Relaxed structures: ScPd6Sb

One point defect at a time was put into ScPd6Sb: Sc vacancy; Sb-on-Sc antisite; O interstitial. The perfect cell has 32 atoms. Its lattice was held, and the atoms relaxed.

ScPd6Sb (P4/mmm), relaxed in r2SCAN+D3(BJ)-ATM:
{"group": "P4/mmm", "cell": {"a": 5.609, "c": 4.007}, "sites": [["Pd", "2f", 0, 0.5, 0], ["Pd", "4k", 0.2467, 0.2467, 0.5], ["Sb", "1c", 0.5, 0.5, 0], ["Sc", "1a", 0, 0, 0]]}

A neutral Sc vacancy in ScPd6Sb (P4/mmm), 32-atom cell, relaxed in r2SCAN:
{"group": "I4/mmm", "cell": {"a": 11.255, "c": 8.039}, "sites": [["Pd", "8i", 0, 0.2482, 0], ["Pd", "8j", 0, 0.2502, 0.5], ["Pd", "16k", 0.124, 0.376, 0.25], ["Pd", "16m", 0.1237, 0.1237, 0.2494], ["Sb", "8h", 0.2474, 0.2474, 0.5], ["Sc", "2b", 0, 0, 0.5], ["Sc", "4c", 0, 0.5, 0]]}

A neutral Sc vacancy in ScPd6Sb (P4/mmm), 32-atom cell, relaxed in PBEsol:
{"group": "I4/mmm", "cell": {"a": 11.172, "c": 7.969}, "sites": [["Pd", "8i", 0, 0.248, 0], ["Pd", "8j", 0, 0.2499, 0.5], ["Pd", "16k", 0.124, 0.376, 0.25], ["Pd", "16m", 0.1232, 0.1232, 0.2482], ["Sb", "8h", 0.2477, 0.2477, 0.5], ["Sc", "2b", 0, 0, 0.5], ["Sc", "4c", 0, 0.5, 0]]}

A neutral Sc vacancy in ScPd6Sb (P4/mmm), 32-atom cell, relaxed in r2SCAN+D3(BJ)-ATM:
{"group": "I4/mmm", "cell": {"a": 11.218, "c": 8.014}, "sites": [["Pd", "8i", 0, 0.248, 0], ["Pd", "8j", 0, 0.2501, 0.5], ["Pd", "16k", 0.124, 0.376, 0.25], ["Pd", "16m", 0.1235, 0.1235, 0.2489], ["Sb", "8h", 0.2475, 0.2475, 0.5], ["Sc", "2b", 0, 0, 0.5], ["Sc", "4c", 0, 0.5, 0]]}

A neutral Sb-on-Sc antisite in ScPd6Sb (P4/mmm), 32-atom cell, relaxed in r2SCAN:
{"group": "I4/mmm", "cell": {"a": 11.255, "c": 8.039}, "sites": [["Pd", "8i", 0, 0.2528, 0], ["Pd", "8j", 0, 0.249, 0.5], ["Pd", "16k", 0.1234, 0.3766, 0.25], ["Pd", "16m", 0.1239, 0.1239, 0.2499], ["Sb", "2a", 0, 0, 0], ["Sb", "8h", 0.2466, 0.2466, 0.5], ["Sc", "2b", 0, 0, 0.5], ["Sc", "4c", 0, 0.5, 0]]}

A neutral Sb-on-Sc antisite in ScPd6Sb (P4/mmm), 32-atom cell, relaxed in PBEsol:
{"group": "I4/mmm", "cell": {"a": 11.172, "c": 7.969}, "sites": [["Pd", "8i", 0, 0.2524, 0], ["Pd", "8j", 0, 0.249, 0.5], ["Pd", "16k", 0.1235, 0.3765, 0.25], ["Pd", "16m", 0.124, 0.124, 0.2503], ["Sb", "2a", 0, 0, 0], ["Sb", "8h", 0.2477, 0.2477, 0.5], ["Sc", "2b", 0, 0, 0.5], ["Sc", "4c", 0, 0.5, 0]]}

A neutral Sb-on-Sc antisite in ScPd6Sb (P4/mmm), 32-atom cell, relaxed in r2SCAN+D3(BJ)-ATM:
{"group": "I4/mmm", "cell": {"a": 11.218, "c": 8.014}, "sites": [["Pd", "8i", 0, 0.2527, 0], ["Pd", "8j", 0, 0.2491, 0.5], ["Pd", "16k", 0.1234, 0.3766, 0.25], ["Pd", "16m", 0.1239, 0.1239, 0.25], ["Sb", "2a", 0, 0, 0], ["Sb", "8h", 0.2468, 0.2468, 0.5], ["Sc", "2b", 0, 0, 0.5], ["Sc", "4c", 0, 0.5, 0]]}

A neutral O interstitial in ScPd6Sb (P4/mmm), 32-atom cell, relaxed in r2SCAN:
{"group": "Fmm2", "cell": {"a": 8.039, "b": 15.917, "c": 15.917}, "sites": [["O", "4a", 0, 0, 0.1154], ["Pd", "8b", 0.25, 0.25, 0.1276], ["Pd", "8b", 0.25, 0.25, 0.3651], ["Pd", "8c", 0, 0.1255, 0.8699], ["Pd", "8c", 0, 0.1289, 0.3743], ["Pd", "8c", 0, 0.1305, 0.6195], ["Pd", "8c", 0, 0.1366, 0.1171], ["Pd", "8d", 0.2251, 0, 0.6185], ["Pd", "8d", 0.2463, 0, 0.8769], ["Pd", "16e", 0.2434, 0.1214, 0.2457], ["Pd", "16e", 0.2491, 0.1275, 0.4952], ["Sb", "4a", 0, 0, 0.2676], ["Sb", "4a", 0, 0, 0.7438], ["Sb", "8c", 0, 0.2487, 0.996], ["Sc", "4a", 0, 0, 0.4957], ["Sc", "4a", 0, 0, 0.993], ["Sc", "8c", 0, 0.2489, 0.7457]]}

A neutral O interstitial in ScPd6Sb (P4/mmm), 32-atom cell, relaxed in PBEsol:
{"group": "Fmm2", "cell": {"a": 7.969, "b": 15.799, "c": 15.799}, "sites": [["O", "4a", 0, 0, 0.8827], ["Pd", "8b", 0.25, 0.25, 0.1338], ["Pd", "8b", 0.25, 0.25, 0.3736], ["Pd", "8c", 0, 0.1256, 0.1299], ["Pd", "8c", 0, 0.1286, 0.6262], ["Pd", "8c", 0, 0.1296, 0.3803], ["Pd", "8c", 0, 0.1358, 0.8825], ["Pd", "8d", 0.2268, 0, 0.3813], ["Pd", "8d", 0.2463, 0, 0.1238], ["Pd", "16e", 0.2444, 0.1224, 0.7544], ["Pd", "16e", 0.2491, 0.1266, 0.5048], ["Sb", "4a", 0, 0, 0.2548], ["Sb", "4a", 0, 0, 0.7341], ["Sb", "8c", 0, 0.2493, 0.0042], ["Sc", "4a", 0, 0, 0.007], ["Sc", "4a", 0, 0, 0.5047], ["Sc", "8c", 0, 0.2488, 0.2543]]}

A neutral O interstitial in ScPd6Sb (P4/mmm), 32-atom cell, relaxed in r2SCAN+D3(BJ)-ATM:
{"group": "Fmm2", "cell": {"a": 8.014, "b": 15.865, "c": 15.865}, "sites": [["O", "4a", 0, 0, 0.8837], ["Pd", "8b", 0.25, 0.25, 0.1347], ["Pd", "8b", 0.25, 0.25, 0.3726], ["Pd", "8c", 0, 0.1255, 0.1301], ["Pd", "8c", 0, 0.1288, 0.6259], ["Pd", "8c", 0, 0.1304, 0.3804], ["Pd", "8c", 0, 0.1366, 0.8828], ["Pd", "8d", 0.2251, 0, 0.3816], ["Pd", "8d", 0.2462, 0, 0.1233], ["Pd", "16e", 0.2434, 0.1215, 0.7544], ["Pd", "16e", 0.2492, 0.1273, 0.5047], ["Sb", "4a", 0, 0, 0.2558], ["Sb", "4a", 0, 0, 0.7331], ["Sb", "8c", 0, 0.2489, 0.0042], ["Sc", "4a", 0, 0, 0.0068], ["Sc", "4a", 0, 0, 0.5045], ["Sc", "8c", 0, 0.2488, 0.2543]]}
